Crystal record: FeTaSe2Te2 (P-6m2)

This crystal was derived from CrTaSe2Te2 (P-6m2; itself made from MoSe2 by substitution) by replacing Cr by Mn, then replacing Mn by Fe.

rVV10: plane-wave DFT (our DFT code), gave the structure
HSE03: hybrid DFT (our DFT code), at the rVV10 geometry
revPBE: plane-wave DFT (Quantum ESPRESSO), at the rVV10 geometry

Computing times, on virtual CPUs of a shared Intel Xeon (Granite Rapids) server
Method | k-points | One run
rVV10 (our DFT code) | 12×12×3 | 2.5 min on 2 CPUs
revPBE (Quantum ESPRESSO) | 12×12×3 | not given
HSE03 (our DFT code) | 7×7×2 | 2.1 min on 8 CPUs
One run is the wall time to compute the 6-atom cell from scratch, at fixed geometry with those k-points, plus any analysis of its bands, orbitals and charges, which differs between methods.

The density of states is a broadened average over interpolated bands, and can be 20% or more from the value at the Fermi level itself. Bulk FeTaSe2Te2 was computed with parallel spins. At its relaxed geometry under rVV10, the lower of two antiparallel starts ends within 15 meV per magnetic atom, so the true order is left open. The geometry comes from the rVV10 functional, which tends to make lattice constants too large, by up to about 3%.

Hexagonal, P-6m2 (No. 187), with a = 3.544 Å, c = 13.077 Å
Fe 1c (1/3, 2/3, 0)
Se 2h (1/3, 2/3, 0.3720)
Te 2i (2/3, 1/3, 0.1263)
Ta 1f (2/3, 1/3, 1/2)

Formation energy (eV/atom): rVV10 gives −0.356
Spin moment per atom (μB): rVV10 gives 0.29, HSE03 gives 0.21, revPBE gives 0.00
Volume per atom (Å³): rVV10 gives 23.70
Density of states at E_F (states/eV per atom): rVV10 gives 0.62, revPBE gives 1.10

It has no band gap in rVV10, and the states at the Fermi level are mainly Ta d and Fe d. r2SCAN+rVV10 in our DFT code has no result, as its electronic state failed the program's own checks.